Ga4AlAs3N2 (C2)

This crystal was derived from Ga4AlSb5 (I-4; itself made from GaSb by substitution) by replacing Sb by N, then replacing 60% of the N by As in an ordered pattern.

Structure relaxed by r2SCAN in a DFT program. Also run on that structure: the hybrid HSE06 and the hybrid DSH+SOC. Relaxed separately: PBEsol.

Computing times, on virtual CPUs of a shared AMD EPYC server
Method | k-points | One run
r2SCAN | 7×7×7 | 2.8 min on 1 CPU
PBEsol | 7×7×7 | 1.8 min on 1 CPU
r2SCAN+D4 | 7×7×7 | 1.7 min on 1 CPU
DSH+SOC | 4×4×4 | 4.4 min on 6 CPUs
HSE06 | 4×4×4 | 86 s on 2 CPUs
One run is the wall time to compute the 10-atom cell from scratch, at fixed geometry with those k-points, plus any analysis of its bands, orbitals and charges, which differs between methods. One run of DSH+SOC leaves out the run for its permittivity. Semilocal runs correct the energies, forces and stresses of HSE06 for a coarse k-mesh, and a single run's time leaves them out.

DSH is the doubly screened hybrid on PBE, with full exact exchange at short range, a share 1/ε∞ at long range, and a range that follows from the valence electrons' density. By the cell's electronic permittivity in r2SCAN, 1/ε∞ is 10.2%. The HSE06 k-mesh is coarse, which can put its gap about 0.05 eV off.

data_Ga4AlAs3N2
_symmetry_space_group_name_H-M 'C2'
_symmetry_Int_Tables_number 5
_cell_length_a 11.352
_cell_length_b 5.187
_cell_length_c 8.126
_cell_angle_alpha 90
_cell_angle_beta 134.14
_cell_angle_gamma 90
loop_
_atom_site_label
_atom_site_fract_x
_atom_site_fract_y
_atom_site_fract_z
Al1 0 0.8399 0.5
Ga1 0.2149 0.6993 0.1408
Ga2 0.1397 0.2528 0.3497
As1 0.4104 0.0052 0.2201
N1 0.3095 0.4983 0.4188
As2 0 0.999 0

Al has 2 As at 2.45 and 2 N at 1.95 Å.

At 0 K, r2SCAN finds no imaginary vibration at the zone centre. Its r2SCAN energy of mixing from Ga4AlN5 and Ga4AlAs5 in the I-4 structure is +181 meV/atom.

Property | Method and value
Band gap (eV) | r2SCAN gives 0.86, HSE06 gives 1.26, PBEsol gives 0.39, DSH+SOC gives 1.29
Formation energy (eV/atom) | r2SCAN gives −0.451, PBEsol gives −0.353
Volume per atom (Å³) | r2SCAN gives 17.17, PBEsol gives 17.09
Bulk modulus (GPa) | PBEsol gives 102
Harmonic-mean electron mass (m_e) | r2SCAN gives 0.096, HSE06 gives 0.108, PBEsol gives 0.068
Harmonic-mean hole mass (m_e) | r2SCAN gives 0.88, HSE06 gives 0.82, PBEsol gives 0.88
Shear modulus (GPa) | PBEsol gives 57

In r2SCAN the gap is indirect; the valence edge is mainly As p.